Relaxed structures: Ti2Sn

Films of Ti2Sn with (001) faces were cut to different thicknesses. Each has the bulk's composition, and bare surfaces. Indices refer to the conventional cell of the ordered crystal (Cmcm). The in-plane lattice was held at the bulk's, and all atoms relaxed.

Ti2Sn (Cmcm), relaxed in r2SCAN:
{"group": "Cmcm", "cell": {"a": 3.604, "b": 13.801, "c": 4.416}, "sites": [["Sn", "4c", 0, 0.3998, 0.75], ["Ti", "4c", 0, 0.0761, 0.75], ["Ti", "4c", 0, 0.2614, 0.25]]}

Ti2Sn (Cmcm), relaxed in PBEsol:
{"group": "Cmcm", "cell": {"a": 3.524, "b": 13.693, "c": 4.427}, "sites": [["Sn", "4c", 0, 0.3998, 0.75], ["Ti", "4c", 0, 0.0757, 0.75], ["Ti", "4c", 0, 0.2625, 0.25]]}

Ti2Sn (Cmcm), relaxed in r2SCAN+D3(BJ):
{"group": "Cmcm", "cell": {"a": 3.572, "b": 13.698, "c": 4.397}, "sites": [["Sn", "4c", 0, 0.4002, 0.75], ["Ti", "4c", 0, 0.076, 0.75], ["Ti", "4c", 0, 0.2613, 0.25]]}

The (001) surface of Ti2Sn (Cmcm), 4.4 Å film, relaxed in r2SCAN:
6
Lattice="7.1325 -0.0246 0 -0.898 3.4893 0 0 0 15.2136" pbc="T T F"
Sn 0.948 2.104 6.262
Ti 3.574 0.92 6.616
Ti 5.405 3.251 6.828
Ti 0.829 0.213 8.385
Ti 2.66 2.545 8.598
Sn 5.287 1.361 8.952

The (001) surface of Ti2Sn (Cmcm), 4.4 Å film, relaxed in PBEsol:
6
Lattice="7.0699 -0.0001 0 -0.8784 3.4131 0 0 0 15.2136" pbc="T T F"
Sn 0.949 2.064 6.25
Ti 3.568 0.918 6.622
Ti 5.358 3.199 6.819
Ti 0.833 0.214 8.395
Ti 2.624 2.495 8.592
Sn 5.243 1.349 8.964

The (001) surface of Ti2Sn (Cmcm), 4.4 Å film, relaxed in r2SCAN+D3(BJ):
6
Lattice="7.0777 -0.0231 0 -0.8905 3.4601 0 0 0 15.2136" pbc="T T F"
Sn 0.939 2.086 6.243
Ti 3.551 0.914 6.599
Ti 5.356 3.223 6.819
Ti 0.831 0.214 8.395
Ti 2.636 2.523 8.614
Sn 5.248 1.351 8.971

The (001) surface of Ti2Sn (Cmcm), 6.6 Å film, relaxed in r2SCAN:
9
Lattice="7.1325 -0.0246 0 -0.898 3.4893 0 0 0 17.4271" pbc="T T F"
Sn 0.834 2.075 6.398
Ti 3.463 0.891 6.614
Ti 5.28 3.219 6.593
Ti 1.024 0.264 8.714
Sn 5.383 1.385 8.714
Ti 2.766 2.572 8.714
Ti 3.463 0.891 10.813
Ti 5.28 3.219 10.834
Sn 0.834 2.075 11.029

The (001) surface of Ti2Sn (Cmcm), 6.6 Å film, relaxed in PBEsol:
9
Lattice="7.0699 -0.0001 0 -0.8784 3.4131 0 0 0 17.4271" pbc="T T F"
Sn 0.848 2.038 6.396
Ti 3.476 0.895 6.588
Ti 5.244 3.169 6.578
Ti 0.979 0.252 8.714
Sn 5.315 1.368 8.714
Ti 2.705 2.516 8.714
Ti 3.476 0.895 10.839
Ti 5.244 3.169 10.849
Sn 0.848 2.038 11.031

The (001) surface of Ti2Sn (Cmcm), 6.6 Å film, relaxed in r2SCAN+D3(BJ):
9
Lattice="7.0777 -0.0231 0 -0.8905 3.4601 0 0 0 17.4271" pbc="T T F"
Sn 0.831 2.059 6.389
Ti 3.448 0.887 6.586
Ti 5.235 3.192 6.569
Ti 1.008 0.259 8.714
Sn 5.337 1.374 8.714
Ti 2.737 2.549 8.714
Ti 3.448 0.887 10.841
Ti 5.235 3.192 10.858
Sn 0.831 2.059 11.038

The (001) surface of Ti2Sn (Cmcm), 8.9 Å film, relaxed in r2SCAN:
12
Lattice="7.1325 -0.0246 0 -0.898 3.4893 0 0 0 19.6407" pbc="T T F"
Sn 0.913 2.095 6.375
Ti 3.54 0.911 6.58
Ti 5.349 3.237 6.65
Ti 1.043 0.268 8.654
Ti 2.789 2.578 8.675
Sn 5.383 1.385 8.778
Sn 0.852 2.079 10.863
Ti 3.445 0.887 10.966
Ti 5.191 3.196 10.987
Ti 0.885 0.228 12.991
Ti 2.694 2.554 13.06
Sn 5.322 1.37 13.266

The (001) surface of Ti2Sn (Cmcm), 8.9 Å film, relaxed in PBEsol:
12
Lattice="7.0699 -0.0001 0 -0.8784 3.4131 0 0 0 19.6407" pbc="T T F"
Sn 0.942 2.062 6.345
Ti 3.563 0.917 6.572
Ti 5.332 3.192 6.653
Ti 1.024 0.264 8.627
Ti 2.759 2.53 8.666
Sn 5.342 1.375 8.793
Sn 0.85 2.038 10.848
Ti 3.433 0.883 10.975
Ti 5.167 3.149 11.014
Ti 0.86 0.221 12.987
Ti 2.628 2.496 13.069
Sn 5.249 1.351 13.296

The (001) surface of Ti2Sn (Cmcm), 8.9 Å film, relaxed in r2SCAN+D3(BJ):
12
Lattice="7.0777 -0.0231 0 -0.8905 3.4601 0 0 0 19.6407" pbc="T T F"
Sn 0.905 2.078 6.361
Ti 3.516 0.905 6.572
Ti 5.305 3.21 6.64
Ti 1.034 0.266 8.649
Ti 2.767 2.557 8.677
Sn 5.347 1.376 8.78
Sn 0.841 2.061 10.861
Ti 3.42 0.88 10.964
Ti 5.153 3.171 10.992
Ti 0.883 0.227 13.001
Ti 2.671 2.532 13.068
Sn 5.282 1.359 13.28

The (001) surface of Ti2Sn (Cmcm), 11.1 Å film, relaxed in r2SCAN:
15
Lattice="7.1325 -0.0246 0 -0.898 3.4893 0 0 0 21.8543" pbc="T T F"
Sn 0.868 2.084 6.396
Ti 3.511 0.904 6.57
Ti 5.306 3.226 6.622
Ti 1.006 0.259 8.695
Sn 5.345 1.376 8.748
Ti 2.737 2.565 8.678
Ti 3.447 0.887 10.927
Sn 0.856 2.08 10.927
Ti 5.181 3.194 10.927
Sn 5.345 1.376 13.107
Ti 1.006 0.259 13.159
Ti 2.737 2.565 13.176
Ti 5.306 3.226 15.232
Ti 3.511 0.904 15.285
Sn 0.868 2.084 15.459

The (001) surface of Ti2Sn (Cmcm), 11.1 Å film, relaxed in PBEsol:
15
Lattice="7.0699 -0.0001 0 -0.8784 3.4131 0 0 0 21.8543" pbc="T T F"
Sn 0.879 2.046 6.376
Ti 3.512 0.904 6.566
Ti 5.273 3.177 6.619
Ti 0.982 0.253 8.684
Sn 5.294 1.362 8.748
Ti 2.697 2.514 8.672
Ti 3.431 0.883 10.927
Sn 0.852 2.039 10.927
Ti 5.154 3.146 10.927
Sn 5.294 1.362 13.106
Ti 0.982 0.253 13.17
Ti 2.697 2.514 13.182
Ti 5.273 3.177 15.235
Ti 3.512 0.904 15.288
Sn 0.879 2.046 15.478

The (001) surface of Ti2Sn (Cmcm), 11.1 Å film, relaxed in r2SCAN+D3(BJ):
15
Lattice="7.0777 -0.0231 0 -0.8905 3.4601 0 0 0 21.8543" pbc="T T F"
Sn 0.86 2.066 6.39
Ti 3.485 0.897 6.568
Ti 5.261 3.199 6.616
Ti 0.999 0.257 8.698
Sn 5.309 1.366 8.75
Ti 2.716 2.544 8.685
Ti 3.422 0.881 10.927
Sn 0.847 2.062 10.927
Ti 5.146 3.169 10.927
Sn 5.309 1.366 13.104
Ti 0.999 0.257 13.157
Ti 2.716 2.544 13.169
Ti 5.261 3.199 15.238
Ti 3.485 0.897 15.286
Sn 0.86 2.066 15.465
